Crystal record: ZrTiCo2 (P4/mmm)

ZrTiCo2 was modelled from ZrTiCo2 (Fm-3m) by rearranging the Ti and Zr atoms into a pattern of space group P4/mmm.

Structure relaxed by r2SCAN in the program VASP. Relaxed separately: PBEsol (VASP) and the machine-learned potential PET-OMat-S.

Computing times, on virtual CPUs of a shared Intel Xeon server
Method | k-points | One run
r2SCAN (VASP) | 6×6×6 | not given
PBEsol (VASP) | 6×6×6 | not given
PET-OMat-S | n/a | under 1 s on 1 CPU
PBEsol+DMFT (w2dynamics) | 6×6×6 | 15 min on 16 CPUs
One run is the wall time to compute the 16-atom cell from scratch, at fixed geometry with those k-points, plus any analysis of its bands, orbitals and charges, which differs between methods. DMFT's k-points and times are for primitive cells, which can have fewer atoms, and one run covers its bands and all the iterations of its loop.

r2SCAN tends to overstate a metal's moments. The density of states is a broadened average over interpolated bands, and can be 20% or more from the value at the Fermi level itself. The spins were started parallel, and another order may lie lower.

Tetragonal, P4/mmm (No. 123), with a = 6.203 Å, c = 6.218 Å
Ti 1d (1/2, 1/2, 1/2), 2f (0, 1/2, 0), 1a (0, 0, 0)
Zr 1b (0, 0, 1/2), 2e (0, 1/2, 1/2), 1c (1/2, 1/2, 0)
Co 8r (0.248, 0.248, 0.239)

Property | Method and value
Formation energy (eV/atom) | r2SCAN gives −0.351, PBEsol gives −0.323, PET-OMat-S gives −0.317
Spin moment per atom (μB) | r2SCAN gives 0.48, PBEsol gives 0.29
Volume per atom (Å³) | r2SCAN gives 14.95, PBEsol gives 14.08, PET-OMat-S gives 14.81
Bulk modulus (GPa) | PET-OMat-S gives 131
Density of states within 0.4 eV of E_F (states/eV per atom) | r2SCAN gives 0.62, PBEsol gives 1.15

It has no band gap in r2SCAN, and the states at the Fermi level are mainly Ti d, Co d and Zr d. Dynamical mean-field theory (PBEsol+DMFT in w2dynamics; U = 7.3 eV and J = 0.88 eV on Co d; U = 3.7 eV and J = 0.57 eV on Ti d) describes the paramagnet at 600 K. Such results depend on U and J. The paramagnet is a Fermi liquid. It has a mass enhancement of 1.8 and no large unscreened d moment.

At 0 K, PET-OMat-S finds no imaginary vibration at the zone centre. In r2SCAN another ordering, of space group Fm-3m, lies 3 meV/atom lower.